Relaxed structures: Sb6SSe2Te6

One point defect at a time was put into Sb6SSe2Te6: S-on-Se antisite; Sb-on-Te antisite (site 1 of 4); S interstitial. The perfect cell has 30 atoms. Its lattice was held, and the atoms relaxed.

Sb6SSe2Te6 (Cm), relaxed in r2SCAN+D3(BJ) (VASP):
{"group": "Cm", "cell": {"a": 7.242, "b": 12.551, "c": 10.285, "beta": 103.5}, "sites": [["S", "2a", 0.2235, 0, 0.6631], ["Sb", "2a", 0.09, 0.5, 0.7911], ["Sb", "2a", 0.3974, 0, 0.1957], ["Sb", "4b", 0.1002, 0.1646, 0.7917], ["Sb", "4b", 0.3987, 0.3336, 0.1969], ["Se", "4b", 0.2158, 0.3329, 0.6461], ["Te", "2a", 0.2906, 0.5, 0.3706], ["Te", "2a", 0.4953, 0.5, 0.9913], ["Te", "4b", 0.289, 0.1655, 0.37], ["Te", "4b", 0.4979, 0.168, 0.9894]]}

A neutral S-on-Se antisite in Sb6SSe2Te6 (Cm), 30-atom cell, relaxed in r2SCAN+D3(BJ) (VASP):
30
Lattice="7.2424 0 0.0047 3.6212 6.2757 0.0023 2.4268 0 20.0025" pbc="T T T"
Te 7.248 0.015 0.118
Te 3.601 2.094 0.139
Te 7.251 4.167 0.143
Sb 5.992 2.108 2.122
Sb 9.674 4.21 2.121
Sb 6.074 6.246 2.124
S 4.806 0.001 3.394
S 4.833 4.171 3.394
Se 8.45 2.102 3.566
Te 3.638 2.087 6.286
Te 7.241 4.199 6.284
Te 10.871 6.266 6.284
Sb 6.04 2.091 8.017
Sb 9.666 4.187 8.018
Sb 6.047 6.271 8.03
Te 4.848 0 10.082
Te 8.446 2.108 10.106
Te 4.825 4.168 10.084
Sb 7.296 0.004 12.083
Sb 3.601 2.056 12.077
Sb 7.236 4.205 12.075
S 2.408 0.008 13.361
Se 6.044 2.091 13.535
Se 9.657 4.176 13.537
Te 8.463 2.082 16.327
Te 4.851 4.198 16.322
Te 8.455 6.271 16.322
Sb 7.266 0.001 18.069
Sb 3.632 2.086 18.052
Sb 7.254 4.191 18.069

A neutral S-on-Se antisite in Sb6SSe2Te6 (Cm), 30-atom cell, relaxed in PBE+D3(BJ) (VASP):
30
Lattice="7.2322 0 0.0032 3.6161 6.2645 0.0016 2.4198 0 19.3847" pbc="T T T"
Te 7.24 0.02 0.132
Te 3.593 2.089 0.141
Te 7.242 4.157 0.144
Sb 5.978 2.094 2.104
Sb 9.66 4.213 2.105
Sb 6.05 6.228 2.105
S 4.814 0 3.41
S 4.819 4.176 3.412
Se 8.434 2.09 3.576
Te 3.635 2.081 5.965
Te 7.233 4.191 5.97
Te 10.859 6.254 5.962
Sb 2.418 0.001 7.725
Sb 6.036 2.086 7.707
Sb 9.651 4.174 7.707
Te 8.432 2.107 9.794
Te 4.816 4.157 9.784
Te 8.461 6.263 9.785
Sb 7.279 0.001 11.754
Sb 3.596 2.051 11.751
Sb 7.217 4.209 11.753
S 2.41 0 13.071
Se 6.027 2.087 13.242
Se 9.646 4.175 13.242
Te 8.449 2.079 15.699
Te 4.844 4.193 15.691
Te 8.442 6.258 15.693
Sb 3.627 2.09 17.43
Sb 7.242 0 17.455
Sb 7.242 4.177 17.455

A neutral Sb-on-Te antisite (site 1 of 4) in Sb6SSe2Te6 (Cm), 30-atom cell, relaxed in r2SCAN+D3(BJ) (VASP):
30
Lattice="7.2424 0 0.0047 3.6212 6.2757 0.0023 2.4268 0 20.0025" pbc="T T T"
Te 7.251 0 0.126
Te 3.599 2.109 0.114
Te 7.22 4.166 0.117
Sb 2.429 0 2.087
Sb 6 2.053 2.101
Sb 9.621 4.223 2.103
S 4.832 0 3.396
Se 8.427 2.077 3.575
Se 4.806 4.199 3.573
Sb 7.269 0 6.221
Te 3.65 2.081 6.295
Te 7.271 4.195 6.298
Sb 2.342 0 7.989
Sb 6.101 2.051 7.956
Sb 9.722 4.225 7.958
Te 8.441 2.079 10.114
Te 4.82 4.196 10.112
Te 4.9 0 10.152
Sb 7.237 0 11.967
Sb 3.612 2.033 12.149
Sb 7.233 4.242 12.152
S 2.596 0 13.44
Se 6 2.123 13.58
Se 9.621 4.153 13.583
Te 4.843 0 16.292
Te 8.449 2.073 16.296
Te 4.828 4.203 16.293
Sb 7.235 0 18.044
Sb 3.628 2.094 18.023
Sb 7.249 4.181 18.025

A neutral Sb-on-Te antisite (site 1 of 4) in Sb6SSe2Te6 (Cm), 30-atom cell, relaxed in PBE+D3(BJ) (VASP):
30
Lattice="7.2322 0 0.0032 3.6161 6.2645 0.0016 2.4198 0 19.3847" pbc="T T T"
Te 0.023 0 0.136
Te 3.6 2.107 0.119
Te 7.216 4.158 0.121
Sb 2.439 0 2.071
Sb 5.996 2.046 2.086
Sb 9.612 4.219 2.088
S 4.859 0 3.428
Se 8.414 2.057 3.595
Se 4.798 4.207 3.594
Sb 7.24 0 5.873
Te 3.63 2.075 5.99
Te 7.246 4.189 5.992
Sb 2.334 0 7.669
Sb 6.07 2.042 7.659
Sb 9.686 4.222 7.661
Te 4.872 0 9.841
Te 8.434 2.096 9.83
Te 4.818 4.168 9.828
Sb 7.251 0 11.707
Sb 3.596 2.04 11.79
Sb 7.212 4.224 11.791
S 2.491 0 13.127
Se 6.019 2.089 13.292
Se 9.635 4.175 13.294
Te 4.836 0 15.648
Te 8.446 2.071 15.657
Te 4.83 4.193 15.656
Sb 7.225 0 17.413
Sb 3.627 2.094 17.399
Sb 7.243 4.17 17.401

A neutral S interstitial in Sb6SSe2Te6 (Cm), 30-atom cell, relaxed in r2SCAN+D3(BJ) (VASP):
31
Lattice="7.2424 0 0.0047 3.6212 6.2757 0.0023 2.4268 0 20.0025" pbc="T T T"
Sb 2.237 0.005 1.826
Sb 5.976 2.179 1.828
Sb 9.675 4.012 1.926
Se 8.378 1.998 3.346
Se 4.892 4.142 3.345
S 4.316 0.709 3.454
S 9.125 5.44 3.972
Te 7.349 0.066 6.498
Te 3.633 2.166 6.483
Te 7.238 4.213 6.475
Sb 2.432 0.071 8.237
Sb 6.058 2.187 8.215
Sb 9.688 4.246 8.182
Te 8.468 2.154 10.235
Te 4.847 4.21 10.224
Te 4.888 0.036 10.28
Sb 7.269 0.061 12.193
Sb 3.624 2.09 12.203
Sb 7.251 4.3 12.202
S 2.474 0.033 13.485
Se 6.054 2.094 13.646
Se 9.678 4.214 13.65
Te 8.454 2.048 16.141
Te 8.408 6.235 16.138
Te 4.839 4.132 16.165
Sb 10.831 6.249 17.812
Sb 3.582 2.045 17.879
Sb 7.223 4.159 17.9
Te 6.04 2.013 19.868
Te 9.687 4.158 19.936
Te 13.205 6.194 19.902

A neutral S interstitial in Sb6SSe2Te6 (Cm), 30-atom cell, relaxed in PBE+D3(BJ) (VASP):
31
Lattice="7.2322 0 0.0032 3.6161 6.2645 0.0016 2.4198 0 19.3847" pbc="T T T"
Sb 5.992 2.175 1.818
Sb 5.816 6.244 1.817
Sb 9.675 3.974 1.865
S 4.292 0.714 3.384
Se 8.351 1.997 3.375
Se 4.876 4.138 3.38
S 9.138 5.455 3.899
Te 7.365 0.072 6.201
Te 3.613 2.175 6.184
Te 7.229 4.208 6.163
Sb 6.044 2.177 7.908
Sb 9.669 4.253 7.891
Sb 2.454 0.072 7.954
Te 8.45 2.157 9.928
Te 4.835 4.194 9.92
Te 4.884 0.04 9.961
Sb 7.287 0.049 11.858
Sb 3.614 2.085 11.857
Sb 7.235 4.274 11.858
S 2.44 0.026 13.182
Se 6.049 2.098 13.324
Se 9.664 4.199 13.326
Te 8.443 2.059 15.534
Te 8.378 6.234 15.521
Te 4.832 4.126 15.558
Sb 10.808 6.238 17.197
Sb 3.58 2.045 17.283
Sb 7.216 4.141 17.296
Te 6.034 1.988 19.246
Te 9.674 4.175 19.329
Te 13.148 6.185 19.297
